Tetragonal Mg5LaY4 from first principles

The starting structure is that of Mg5CeY4 (P4/mmm), with Ce replaced by La.

We optimised the atoms and lattice with plane-wave PBE in Quantum ESPRESSO, keeping the symmetry. We then ran r2SCAN (GPAW) on the result. For comparison we relaxed it with the machine-learned potential PET-OMAD-S and optB88-vdW (VASP).

Computing times, on virtual CPUs of a shared server
Method | k-points | One run
PBE (Quantum ESPRESSO) | 9×9×2 | 2.2 min on 8 CPUs
optB88-vdW (VASP) | 9×9×2 | not given
r2SCAN (GPAW) | 9×9×2 | not given
PET-OMAD-S | n/a | under 1 s on 1 CPU
One run is the wall time to compute the 10-atom cell from scratch, at fixed geometry with those k-points, plus any analysis of its bands, orbitals and charges, which differs between methods.

The density of states is a broadened average over interpolated bands, and can be 20% or more from the value at the Fermi level itself. The k-mesh alone can make changes of about 3% in the density of states, so its trend here is hardly resolved.

Formation energy (eV/atom): PBE gives −0.105, PET-OMAD-S gives −0.106, optB88-vdW gives −0.100
Volume per atom (Å³): PBE gives 28.16, PET-OMAD-S gives 27.21, optB88-vdW gives 27.56
Bulk modulus (GPa): PET-OMAD-S gives 39
Density of states at E_F (states/eV per atom): PBE gives 1.24, r2SCAN gives 1.14, optB88-vdW gives 1.22

It has no band gap in PBE. Local-orbital LDA in the program CP2K has no result, as its relaxation didn't settle in 14 steps.

At 0 K, PET-OMAD-S finds no imaginary vibration in a supercell of 40 atoms.

data_Mg5LaY4
_symmetry_space_group_name_H-M 'P4/mmm'
_symmetry_Int_Tables_number 123
_cell_length_a 3.817
_cell_length_b 3.817
_cell_length_c 19.328
_cell_angle_alpha 90
_cell_angle_beta 90
_cell_angle_gamma 90
loop_
_atom_site_label
_atom_site_fract_x
_atom_site_fract_y
_atom_site_fract_z
Mg1 0.5 0.5 0.1099
Mg2 0.5 0.5 0.3043
Mg3 0.5 0.5 0.5
Y1 0 0 0.2067
Y2 0 0 0.4024
La1 0 0 0